Relaxed structures: NbCrSe5

In NbCrSe5, every Cr atom was replaced by Mo or W. Each began in the structure of NbCrSe5, and the atoms and the lattice relaxed within its symmetry.

NbCrSe5 (P21/m), spin-polarized, relaxed in rev-vdW-DF2 (VASP):
{"group": "P2_1/m", "cell": {"a": 9.15, "b": 3.512, "c": 10.324, "beta": 115.72}, "sites": [["Cr", "2e", 0.3227, 0.75, 0.3977], ["Nb", "2e", 0.0995, 0.75, 0.8625], ["Se", "2e", 0.1166, 0.75, 0.136], ["Se", "2e", 0.1363, 0.25, 0.4165], ["Se", "2e", 0.2206, 0.25, 0.74], ["Se", "2e", 0.3359, 0.25, 0.9996], ["Se", "2e", 0.4861, 0.25, 0.3464]]}

NbCrSe5 (P21/m), spin-polarized, relaxed in r2SCAN+rVV10 (VASP):
{"group": "P2_1/m", "cell": {"a": 9.164, "b": 3.538, "c": 10.348, "beta": 115.39}, "sites": [["Cr", "2e", 0.321, 0.75, 0.3946], ["Nb", "2e", 0.0972, 0.75, 0.8618], ["Se", "2e", 0.1156, 0.75, 0.1347], ["Se", "2e", 0.1345, 0.25, 0.4145], ["Se", "2e", 0.2176, 0.25, 0.742], ["Se", "2e", 0.3314, 0.25, 0.9958], ["Se", "2e", 0.4881, 0.25, 0.349]]}

NbMoSe5 (P21/m), relaxed in r2SCAN+rVV10 (VASP):
{"group": "P2_1/m", "cell": {"a": 9.401, "b": 3.45, "c": 10.272, "beta": 113.18}, "sites": [["Mo", "2e", 0.0394, 0.75, 0.4104], ["Nb", "2e", 0.2185, 0.25, 0.1362], ["Se", "2e", 0.0078, 0.75, 0.1374], ["Se", "2e", 0.1752, 0.75, 0.6728], ["Se", "2e", 0.2503, 0.25, 0.4117], ["Se", "2e", 0.3384, 0.75, 0.0109], ["Se", "2e", 0.448, 0.75, 0.2586]]}

NbMoSe5 (P21/m), held on the lattice of NbCrSe5, relaxed in rev-vdW-DF2 (VASP):
{"group": "P2_1/m", "cell": {"a": 9.15, "b": 3.512, "c": 10.325, "beta": 115.72}, "sites": [["Mo", "2e", 0.371, 0.75, 0.4118], ["Nb", "2e", 0.0855, 0.75, 0.8561], ["Se", "2e", 0.1285, 0.75, 0.1381], ["Se", "2e", 0.1579, 0.25, 0.4168], ["Se", "2e", 0.1947, 0.25, 0.7226], ["Se", "2e", 0.3253, 0.25, 0.9802], ["Se", "2e", 0.4961, 0.75, 0.6807]]}

NbMoSe5 (P21/m), held on the lattice of NbCrSe5, relaxed in r2SCAN+rVV10 (VASP):
{"group": "P2_1/m", "cell": {"a": 9.165, "b": 3.538, "c": 10.351, "beta": 115.4}, "sites": [["Mo", "2e", 0.3724, 0.75, 0.4124], ["Nb", "2e", 0.0815, 0.75, 0.8551], ["Se", "2e", 0.129, 0.75, 0.1374], ["Se", "2e", 0.16, 0.25, 0.4157], ["Se", "2e", 0.1913, 0.25, 0.7243], ["Se", "2e", 0.3195, 0.25, 0.9752], ["Se", "2e", 0.4951, 0.75, 0.678]]}
